Relaxed structures: CaMg6VO8

One point defect at a time was put into CaMg6VO8: O vacancy (next to 1 Ca and 5 Mg); Mg vacancy (site 2 of 3); Mg vacancy (site 3 of 3). The perfect cell has 32 atoms. Its lattice was held, and the atoms relaxed.

CaMg6VO8 (P4/mmm), spin-polarized, relaxed in r2SCAN:
{"group": "P4/mmm", "cell": {"a": 4.331, "c": 8.576}, "sites": [["Ca", "1a", 0, 0, 0], ["Mg", "1b", 0, 0, 0.5], ["Mg", "1d", 0.5, 0.5, 0.5], ["Mg", "4i", 0, 0.5, 0.257], ["O", "2e", 0, 0.5, 0.5], ["O", "2f", 0, 0.5, 0], ["O", "2g", 0, 0, 0.265], ["O", "2h", 0.5, 0.5, 0.2546], ["V", "1c", 0.5, 0.5, 0]]}

CaMg6VO8 (P4/mmm), spin-polarized, relaxed in PBEsol:
{"group": "P4/mmm", "cell": {"a": 4.32, "c": 8.573}, "sites": [["Ca", "1a", 0, 0, 0], ["Mg", "1b", 0, 0, 0.5], ["Mg", "1d", 0.5, 0.5, 0.5], ["Mg", "4i", 0, 0.5, 0.2557], ["O", "2e", 0, 0.5, 0.5], ["O", "2f", 0, 0.5, 0], ["O", "2g", 0, 0, 0.2643], ["O", "2h", 0.5, 0.5, 0.2526], ["V", "1c", 0.5, 0.5, 0]]}

CaMg6VO8 (P4/mmm), spin-polarized, relaxed in PBE0-1/3:
{"group": "P4/mmm", "cell": {"a": 4.316, "c": 8.543}, "sites": [["Ca", "1a", 0, 0, 0], ["Mg", "1b", 0, 0, 0.5], ["Mg", "1d", 0.5, 0.5, 0.5], ["Mg", "4i", 0, 0.5, 0.2576], ["O", "2e", 0, 0.5, 0.5], ["O", "2f", 0, 0.5, 0], ["O", "2g", 0, 0, 0.2651], ["O", "2h", 0.5, 0.5, 0.255], ["V", "1c", 0.5, 0.5, 0]]}

CaMg6VO8 (P4/mmm), spin-polarized, relaxed in HSE06:
{"group": "P4/mmm", "cell": {"a": 4.328, "c": 8.569}, "sites": [["Ca", "1a", 0, 0, 0], ["Mg", "1b", 0, 0, 0.5], ["Mg", "1d", 0.5, 0.5, 0.5], ["Mg", "4i", 0, 0.5, 0.2574], ["O", "2e", 0, 0.5, 0.5], ["O", "2f", 0, 0.5, 0], ["O", "2g", 0, 0, 0.2651], ["O", "2h", 0.5, 0.5, 0.2547], ["V", "1c", 0.5, 0.5, 0]]}

A neutral O vacancy (next to 1 Ca and 5 Mg) in CaMg6VO8 (P4/mmm), 32-atom cell, spin-polarized, relaxed in r2SCAN:
{"group": "I4mm", "cell": {"a": 6.124, "c": 17.153}, "sites": [["Ca", "2a", 0, 0, 0.0012], ["Ca", "2a", 0, 0, 0.4986], ["Mg", "2a", 0, 0, 0.2482], ["Mg", "2a", 0, 0, 0.7509], ["Mg", "4b", 0, 0.5, 0.2501], ["Mg", "8c", 0.246, 0.246, 0.6288], ["Mg", "8c", 0.2498, 0.2498, 0.8715], ["O", "2a", 0, 0, 0.3666], ["O", "2a", 0, 0, 0.6323], ["O", "2a", 0, 0, 0.8683], ["O", "4b", 0, 0.5, 0.1275], ["O", "4b", 0, 0.5, 0.3728], ["O", "8c", 0.2486, 0.2486, 0.7503], ["O", "8c", 0.2499, 0.2499, 0.4995], ["V", "4b", 0, 0.5, 0.0002]]}

A neutral O vacancy (next to 1 Ca and 5 Mg) in CaMg6VO8 (P4/mmm), 32-atom cell, spin-polarized, relaxed in PBEsol:
{"group": "I4mm", "cell": {"a": 6.11, "c": 17.145}, "sites": [["Ca", "2a", 0, 0, 0.0009], ["Ca", "2a", 0, 0, 0.4987], ["Mg", "2a", 0, 0, 0.2482], ["Mg", "2a", 0, 0, 0.7509], ["Mg", "4b", 0, 0.5, 0.2501], ["Mg", "8c", 0.2463, 0.2463, 0.6281], ["Mg", "8c", 0.2499, 0.2499, 0.8722], ["O", "2a", 0, 0, 0.367], ["O", "2a", 0, 0, 0.6319], ["O", "2a", 0, 0, 0.8687], ["O", "4b", 0, 0.5, 0.1264], ["O", "4b", 0, 0.5, 0.3739], ["O", "8c", 0.2487, 0.2487, 0.7503], ["O", "8c", 0.25, 0.25, 0.9995], ["V", "4b", 0, 0.5, 0.0003]]}

A neutral O vacancy (next to 1 Ca and 5 Mg) in CaMg6VO8 (P4/mmm), 32-atom cell, spin-polarized, relaxed in PBE0-1/3:
{"group": "I4mm", "cell": {"a": 6.104, "c": 17.086}, "sites": [["Ca", "2a", 0, 0, 0.0011], ["Ca", "2a", 0, 0, 0.4986], ["Mg", "2a", 0, 0, 0.2484], ["Mg", "2a", 0, 0, 0.751], ["Mg", "4b", 0, 0.5, 0.2501], ["Mg", "8c", 0.2459, 0.2459, 0.6291], ["Mg", "8c", 0.2498, 0.2498, 0.8713], ["O", "2a", 0, 0, 0.3665], ["O", "2a", 0, 0, 0.6323], ["O", "2a", 0, 0, 0.8683], ["O", "4b", 0, 0.5, 0.1276], ["O", "4b", 0, 0.5, 0.3726], ["O", "8c", 0.2486, 0.2486, 0.7503], ["O", "8c", 0.2499, 0.2499, 0.4996], ["V", "4b", 0, 0.5, 0.0001]]}

A neutral O vacancy (next to 1 Ca and 5 Mg) in CaMg6VO8 (P4/mmm), 32-atom cell, spin-polarized, relaxed in HSE06:
{"group": "I4mm", "cell": {"a": 6.121, "c": 17.138}, "sites": [["Ca", "2a", 0, 0, 0.0011], ["Ca", "2a", 0, 0, 0.4986], ["Mg", "2a", 0, 0, 0.2484], ["Mg", "2a", 0, 0, 0.751], ["Mg", "4b", 0, 0.5, 0.2501], ["Mg", "8c", 0.2459, 0.2459, 0.629], ["Mg", "8c", 0.2498, 0.2498, 0.8714], ["O", "2a", 0, 0, 0.3666], ["O", "2a", 0, 0, 0.6323], ["O", "2a", 0, 0, 0.8683], ["O", "4b", 0, 0.5, 0.1275], ["O", "4b", 0, 0.5, 0.3728], ["O", "8c", 0.2486, 0.2486, 0.7503], ["O", "8c", 0.2499, 0.2499, 0.4996], ["V", "4b", 0, 0.5, 0.0002]]}

A neutral Mg vacancy (site 2 of 3) in CaMg6VO8 (P4/mmm), 32-atom cell, spin-polarized, relaxed in r2SCAN (doubtful: the cell's symmetry or starting geometry may have kept it from a lower structure):
{"group": "I4/mmm", "cell": {"a": 6.124, "c": 17.153}, "sites": [["Ca", "4d", 0, 0.5, 0.25], ["Mg", "2a", 0, 0, 0], ["Mg", "4c", 0, 0.5, 0], ["Mg", "16m", 0.2437, 0.2437, 0.385], ["O", "4e", 0, 0, 0.1325], ["O", "4e", 0, 0, 0.3612], ["O", "8f", 0.25, 0.25, 0.25], ["O", "8g", 0, 0.5, 0.118], ["O", "8h", 0.2337, 0.2337, 0], ["V", "4e", 0, 0, 0.2477]]}

A neutral Mg vacancy (site 2 of 3) in CaMg6VO8 (P4/mmm), 32-atom cell, spin-polarized, relaxed in PBEsol:
{"group": "I4/mmm", "cell": {"a": 6.11, "c": 17.145}, "sites": [["Ca", "4d", 0, 0.5, 0.25], ["Mg", "2a", 0, 0, 0], ["Mg", "4c", 0, 0.5, 0], ["Mg", "16m", 0.2439, 0.2439, 0.3845], ["O", "4e", 0, 0, 0.1328], ["O", "4e", 0, 0, 0.3608], ["O", "8f", 0.25, 0.25, 0.25], ["O", "8g", 0, 0.5, 0.1185], ["O", "8h", 0.2343, 0.2343, 0], ["V", "4e", 0, 0, 0.2477]]}

A neutral Mg vacancy (site 3 of 3) in CaMg6VO8 (P4/mmm), 32-atom cell, spin-polarized, relaxed in r2SCAN:
31
Lattice="-4.3305 4.3305 0 -4.3305 -4.3305 0 4.3305 0 8.5764" pbc="T T T"
V -2.224 -2.166 0.031
V -2.194 2.165 0.03
Ca -4.352 -0.041 0.112
Ca -0.021 0.04 0.112
O -2.083 -2.166 1.971
O -2.281 2.165 1.993
Mg -6.508 -0.005 2.229
Mg -2.177 0.004 2.229
O -0.014 -0.17 2.295
O -4.344 0.169 2.295
Mg -4.341 2.165 2.27
Mg -2.263 -2.166 4.202
Mg -2.067 2.165 4.204
O -0.017 -2.166 4.33
Mg -4.336 -0.043 4.267
O -2.172 -0.001 4.285
Mg -0.006 0.042 4.267
O 2.158 0 4.285
O 0.005 2.165 4.426
Mg 0.006 -2.166 6.327
O -4.334 0.007 6.333
O -0.004 -0.008 6.333
Mg -2.17 0.003 6.358
Mg 2.161 -0.003 6.358
Mg -0.008 2.165 6.41
O -2.139 2.165 6.519
O -2.17 -2.166 6.555
O 0.135 -2.166 8.364
O -0.051 2.165 8.495
O -2.184 -0.085 8.566
O 2.146 0.084 8.566

A neutral Mg vacancy (site 3 of 3) in CaMg6VO8 (P4/mmm), 32-atom cell, spin-polarized, relaxed in PBEsol:
31
Lattice="-4.3201 4.3201 0 -4.3201 -4.3201 0 4.3201 0 8.5726" pbc="T T T"
V -2.296 -2.161 0.029
V -2.158 2.16 0.023
Ca -4.35 -0.019 0.111
Ca -0.03 0.018 0.111
O -2.075 -2.161 1.95
O -2.254 2.16 1.997
Mg -6.493 -0.006 2.217
Mg -2.173 0.005 2.217
O -0.012 -0.163 2.286
O -4.333 0.162 2.286
Mg -4.32 2.16 2.251
Mg -2.252 -2.161 4.213
Mg -2.064 2.16 4.174
O -0.01 -2.161 4.322
Mg -4.326 -0.042 4.264
O -2.167 0 4.284
Mg -0.006 0.041 4.264
O 2.153 -0.001 4.284
O -0.001 2.16 4.428
Mg -0.008 -2.161 6.324
O -4.327 0.01 6.34
O -0.007 -0.011 6.34
Mg -2.168 0.003 6.361
Mg 2.152 -0.004 6.361
Mg -0.001 2.16 6.417
O -2.158 -2.161 6.527
O -2.147 2.16 6.556
O 0.063 -2.161 8.403
O 0.084 2.16 8.5
O -2.186 0.005 8.56
O 2.135 -0.006 8.56

A neutral Mg vacancy (site 3 of 3) in CaMg6VO8 (P4/mmm), 32-atom cell, spin-polarized, relaxed in PBE0-1/3:
31
Lattice="-4.3165 4.3165 0 -4.3165 -4.3165 0 4.3165 0 8.5432" pbc="T T T"
V -2.211 -2.159 0.027
V -2.189 2.158 0.028
Ca -4.336 -0.042 0.113
Ca -0.02 0.041 0.113
O -2.073 -2.159 1.958
O -2.276 2.158 1.979
Mg -6.487 -0.006 2.224
Mg -2.17 0.005 2.224
O -0.014 -0.171 2.289
O -4.33 0.17 2.289
Mg -4.328 2.158 2.268
Mg -2.261 -2.159 4.173
Mg -2.057 2.158 4.18
O -0.018 -2.159 4.317
Mg -4.323 -0.04 4.252
O -2.166 -0.001 4.27
Mg -0.006 0.039 4.252
O 2.151 0 4.27
O 0.004 2.158 4.41
Mg 0.007 -2.159 6.304
O -4.32 0.007 6.307
Mg -2.163 0 6.328
O -0.004 -0.007 6.307
Mg 2.154 -0.001 6.328
Mg -0.009 2.158 6.382
O -2.165 -2.159 6.544
O -2.131 2.158 6.506
O 0.136 -2.159 8.33
O -2.177 -0.085 8.534
O 2.14 0.084 8.534
O -0.055 2.158 8.459

A neutral Mg vacancy (site 3 of 3) in CaMg6VO8 (P4/mmm), 32-atom cell, spin-polarized, relaxed in HSE06:
31
Lattice="-4.3283 4.3283 0 -4.3283 -4.3283 0 4.3283 0 8.5688" pbc="T T T"
V -2.221 -2.165 0.029
V -2.203 2.164 0.03
Ca -4.351 -0.042 0.113
Ca -0.022 0.041 0.113
O -2.079 -2.165 1.962
O -2.282 2.164 1.984
Mg -6.505 -0.006 2.229
Mg -2.177 0.005 2.229
O -0.014 -0.171 2.295
O -4.342 0.17 2.295
Mg -4.34 2.164 2.273
Mg -2.266 -2.165 4.189
Mg -2.062 2.164 4.195
O -0.019 -2.165 4.329
Mg -4.335 -0.04 4.264
O -2.172 0 4.281
Mg -0.006 0.039 4.264
O 2.157 0 4.281
O 0.005 2.164 4.423
Mg 0.007 -2.165 6.323
O -4.332 0.008 6.326
Mg -2.169 0.001 6.349
O -0.004 -0.009 6.326
Mg 2.159 -0.002 6.349
Mg -0.009 2.164 6.402
O -2.134 2.164 6.523
O -2.17 -2.165 6.564
O 0.146 -2.165 8.356
O -0.048 2.164 8.484
O -2.184 -0.087 8.56
O 2.144 0.086 8.56
